Crystal record: KCr2Mn6O16 (P-1)

The starting structure is that of KMn8O16 (P-1), with the Mn on one of its sites replaced by Cr.

Method
VASP relaxed the atoms and the lattice in PBE+U, with PBE PAW potentials (O, K_sv, Cr_pv, Mn_pv), a 520 eV cutoff, Gaussian smearing of 0.05 eV, U = 3.7 eV on Cr d, U = 3.9 eV on Mn d and 4×3×3 k-points along the computed cell's own vectors. r2SCAN was run once at that geometry, with no U, from the same starting spins. Its potential for Cr has the 3p shell in the core. The spins are collinear and spin–orbit coupling is left out, so no moment has an orbital part. An atom's moment is the part within a sphere round it, so the atoms' moments needn't add up to the cell's. In a test, such moments on V to Ni lay typically 0.2 to 0.4 μB from measured ordered moments. In a test, a search of spin orders like the one below ended with antiparallel spins for three in four known antiferromagnets, and with parallel ones for seven in eight ferromagnets.

Computing times, on virtual CPUs of a shared server
Method | k-points | Work | Runs | Total CPU time
PBE+U (VASP) | 4×3×3 | 1 cell of 25 atoms, relaxed | 5 | 2.8 h
r2SCAN (VASP) | 4×3×3 | 1 cell of 25 atoms, fixed geometry | 1 | 76 min
A total includes any relaxation, mostly from another method's geometry, and further runs for band edges, spin states, other properties or references, whose cells and meshes can differ.

The PBE+U formation energy is against the pure elements, each relaxed by the same method but with no U on Cr or Mn. It includes the fitted corrections of Wang et al. (2021) that the Materials Project uses: −0.687 eV for each O, −1.999 eV for each Cr and −1.668 eV for each Mn. In a test on known compounds, such values lay typically 0.05 eV per atom from measured enthalpies, and over 0.18 in one case of ten. It doesn't show whether the crystal is stable against other compounds.

Results
Net spin moment of the 25-atom cell: PBE+U gives 23.00 μB, r2SCAN gives 23.00 μB
Formation energy: PBE+U gives −1.969 eV/atom
Volume: PBE+U gives 11.66 Å³ per atom

In PBE+U the state given has parallel spins, and a gap at the computed k-points. Its spins started with sizes of 4 μB on Cr and 5 μB on Mn. The crystal was first relaxed from a start with parallel spins, and two other patterns of signs were then tried at that geometry. The first state is the one given. The nearest other had antiparallel spins that don't cancel, with a net moment of 1.00 μB for this cell, and lay 14 meV per atom of Cr or Mn above it. An order that wasn't tried may lie lower. The relaxation kept the symmetry of the atoms and their starting spins. Any distortions of under 0.02 Å were then averaged out.

Structure
The crystal is triclinic, P-1 (No. 2), with a = 5.864 Å, b = 7.195 Å, c = 7.209 Å, α = 87.1°, β = 78.3°, γ = 78.2°. These and the sites are of the conventional cell, and the computed one has 25 atoms.

Element | Site | Position | Spin moment in PBE+U (μB) | Spin moment in r2SCAN (μB)
O | 2i | 0.3267, 0.0450, 0.6401 | −0.15 | −0.05
O | 2i | 0.1699, 0.9532, 0.3585 | −0.14 | −0.04
O | 2i | 0.6525, 0.3651, 0.0522 | −0.15 | −0.08
O | 2i | 0.1395, 0.3583, 0.0505 | −0.16 | −0.07
O | 2i | 0.0163, 0.6295, 0.2933 | −0.07 | 0.02
O | 2i | 0.5224, 0.6300, 0.2913 | −0.08 | 0.01
O | 2i | 1/3, 0.2903, 0.3801 | −0.10 | −0.02
O | 2i | 0.1691, 0.7073, 0.6210 | −0.07 | 0.02
K | 1a | 0, 0, 0 | 0.00 | 0.00
Cr | 2i | 0.3321, 0.4860, 0.1859 | 2.65 | 2.51
Mn | 2i | 0.5746, 0.1816, 0.5180 | 3.21 | 2.98
Mn | 2i | 0.0760, 0.1821, 0.5146 | 3.21 | 2.98
Mn | 2i | 0.1686, 0.5088, 0.8188 | 3.23 | 2.99